Relaxed structures: SiO2

The amount of F in SiO2 was varied, by putting it in place of one O atom in cells of 27 and 9 atoms. In each cell the atoms and the lattice relaxed.

F substituting for O in SiO2 (P3221), 5.56% F, relaxed in PBEsol (GPAW):
27
Lattice="-2.4548 -4.3371 5.5023 4.993 0.1539 5.6609 -2.3635 4.4884 5.6625" pbc="T T T"
Si 2.211 -0.01 3.592
O 1.194 1.039 4.324
O -1.475 -0.431 5.065
Si -0.92 -1.757 5.832
O -2.225 2.609 6.131
O -2.097 -2.57 6.63
O 0.285 1.927 6.679
O 0.258 -1.268 6.852
Si -1.18 2.22 7.322
Si 1.403 -2.138 7.635
O 0.787 -3.567 8.106
O -1.691 0.87 8.095
O 3.413 0.772 8.23
O -1.068 3.449 8.387
O 1.863 -1.248 8.922
F -3.832 -0.176 9.198
Si 2.556 0.125 9.467
Si -2.373 0.422 9.5
O 1.449 1.185 10.043
O -1.468 -0.696 10.237
O -2.57 1.717 10.441
O 0.724 3.708 10.387
Si -1.142 -2.123 10.954
Si 1.315 2.399 11.139
O 0.384 -2.095 11.53
O 0.299 1.968 12.338
Si 1.353 -2.211 12.864
